Magnetic moments of Sr5Ta2V2O15 (P-3m1)

The starting structure is that of Ba5Ta4O15 (P-3m1), with the Ta on one of its sites replaced by V, and Ba replaced by Sr.

Method
VASP relaxed the atoms and the lattice in PBE+U, with PBE PAW potentials (O, V_pv, Sr_sv, Ta_pv), a 520 eV cutoff, Gaussian smearing of 0.05 eV, U = 3.25 eV on V d and 5×5×2 k-points along the computed cell's own vectors. r2SCAN was run once at that geometry, with no U, from the same starting spins. The spins are collinear and spin–orbit coupling is left out, so no moment has an orbital part. An atom's moment is the part within a sphere round it, so the atoms' moments needn't add up to the cell's.

Computing times, on virtual CPUs of a shared server
Method | k-points | Work | Runs | Total CPU time
PBE+U (VASP) | 5×5×2 | 1 cell of 24 atoms, relaxed | 3 | 57 min
r2SCAN (VASP) | 5×5×2 | 1 cell of 24 atoms, fixed geometry | 1 | 44 min
A total includes any relaxation, mostly from another method's geometry, and further runs for band edges, spin states, other properties or references, whose cells and meshes can differ.

A machine-learned potential finds that the relaxed structure, once disturbed, distorts and gains about 16 meV per atom or more. The PBE+U formation energy is against the pure elements, each relaxed by the same method but with no U on V. It includes the fitted corrections of Wang et al. (2021) that the Materials Project uses: −0.687 eV for each O and −1.700 eV for each V. In a test on known compounds, such values lay typically 0.05 eV per atom from measured enthalpies, and over 0.18 in one case of ten. It doesn't show whether the crystal is stable against other compounds.

Structure
The crystal is trigonal, P-3m1 (No. 164), with a = 5.594 Å, c = 11.498 Å. These and the sites are of the conventional cell, and the computed one has 24 atoms.

Element | Site | Position | Spin moment in PBE+U (μB) | Spin moment in r2SCAN (μB)
O | 6i | 0.3397, 0.1699, 0.3885 | 0.00 | 0.00
O | 6i | 0.1710, 0.3419, 0.1867 | 0.00 | 0.00
O | 3e | 0, 1/2, 0 | 0.00 | 0.00
V | 2d | 1/3, 2/3, 0.1014 | 0.00 | 0.00
Sr | 2d | 2/3, 1/3, 0.2078 | 0.00 | 0.00
Sr | 1a | 0, 0, 0 | 0.00 | 0.00
Sr | 2d | 1/3, 2/3, 0.4368 | 0.00 | 0.00
Ta | 2c | 0, 0, 0.3129 | 0.00 | 0.00

Results
Property | Method and value
Net spin moment of the 24-atom cell | PBE+U gives 0.00 μB, r2SCAN gives 0.01 μB
Formation energy | PBE+U gives −3.133 eV/atom
Volume | PBE+U gives 12.98 Å³ per atom

In PBE+U the state given has no atom with a moment of 0.1 μB or more, and a gap at the computed k-points. Its spins started with sizes of 3 μB on V. The crystal was first relaxed from a start with parallel spins, and one other pattern of signs was then tried at that geometry. That ended with much the same moments as the first. An order that wasn't tried may lie lower. The relaxation kept the symmetry of the atoms and their starting spins. Any distortions of under 0.02 Å were then averaged out.